Relaxed structures: Co4HfZrSi4

A uniaxial stress strained Co4HfZrSi4 along [110]. Positive strain is tensile. The atoms and the rest of the lattice relaxed, so that the only stress is the imposed one.

Co4HfZrSi4 (P4/mmm), +1.2% uniaxial strain along [110], relaxed in r2SCAN (VASP):
{"group": "Cmmm", "cell": {"a": 5.237, "b": 5.307, "c": 9.531}, "sites": [["Co", "8m", 0.25, 0.25, 0.248], ["Hf", "2a", 0, 0, 0], ["Si", "4k", 0, 0, 0.3768], ["Si", "4l", 0, 0.5, 0.1218], ["Zr", "2c", 0, 0.5, 0.5]]}

Co4HfZrSi4 (P4/mmm), +1.2% uniaxial strain along [110], relaxed in PBEsol (VASP):
{"group": "Cmmm", "cell": {"a": 5.222, "b": 5.291, "c": 9.512}, "sites": [["Co", "8m", 0.25, 0.25, 0.2482], ["Hf", "2a", 0, 0, 0], ["Si", "4k", 0, 0, 0.3772], ["Si", "4l", 0, 0.5, 0.1216], ["Zr", "2c", 0, 0.5, 0.5]]}

Co4HfZrSi4 (P4/mmm), +2.4% uniaxial strain along [110], relaxed in r2SCAN (VASP):
{"group": "Cmmm", "cell": {"a": 5.229, "b": 5.37, "c": 9.493}, "sites": [["Co", "8m", 0.25, 0.25, 0.2479], ["Hf", "2a", 0, 0, 0], ["Si", "4k", 0, 0, 0.3764], ["Si", "4l", 0, 0.5, 0.1222], ["Zr", "2c", 0, 0.5, 0.5]]}

Co4HfZrSi4 (P4/mmm), +2.4% uniaxial strain along [110], relaxed in PBEsol (VASP):
{"group": "Cmmm", "cell": {"a": 5.216, "b": 5.353, "c": 9.468}, "sites": [["Co", "8m", 0.25, 0.25, 0.2481], ["Hf", "2a", 0, 0, 0], ["Si", "4k", 0, 0, 0.3767], ["Si", "4l", 0, 0.5, 0.1221], ["Zr", "2c", 0, 0.5, 0.5]]}

Co4HfZrSi4 (P4/mmm), +3.6% uniaxial strain along [110], relaxed in r2SCAN (VASP):
{"group": "Cmmm", "cell": {"a": 5.223, "b": 5.433, "c": 9.452}, "sites": [["Co", "8m", 0.25, 0.25, 0.2479], ["Hf", "2a", 0, 0, 0], ["Si", "4k", 0, 0, 0.3759], ["Si", "4l", 0, 0.5, 0.1227], ["Zr", "2c", 0, 0.5, 0.5]]}

Co4HfZrSi4 (P4/mmm), +3.6% uniaxial strain along [110], relaxed in PBEsol (VASP):
{"group": "Cmmm", "cell": {"a": 5.211, "b": 5.416, "c": 9.422}, "sites": [["Co", "8m", 0.25, 0.25, 0.2481], ["Hf", "2a", 0, 0, 0], ["Si", "4k", 0, 0, 0.3762], ["Si", "4l", 0, 0.5, 0.1227], ["Zr", "2c", 0, 0.5, 0.5]]}

Co4HfZrSi4 (P4/mmm), +3.6% uniaxial strain along [110], other dimensions held, relaxed in r2SCAN (VASP):
{"group": "Cmmm", "cell": {"a": 5.244, "b": 5.433, "c": 9.568}, "sites": [["Co", "8m", 0.25, 0.25, 0.2478], ["Hf", "2a", 0, 0, 0], ["Si", "4k", 0, 0, 0.376], ["Si", "4l", 0, 0.5, 0.1225], ["Zr", "2c", 0, 0.5, 0.5]]}

Co4HfZrSi4 (P4/mmm), +3.6% uniaxial strain along [110], other dimensions held, relaxed in PBEsol (VASP):
{"group": "Cmmm", "cell": {"a": 5.228, "b": 5.416, "c": 9.553}, "sites": [["Co", "8m", 0.25, 0.25, 0.248], ["Hf", "2a", 0, 0, 0], ["Si", "4k", 0, 0, 0.3763], ["Si", "4l", 0, 0.5, 0.1224], ["Zr", "2c", 0, 0.5, 0.5]]}
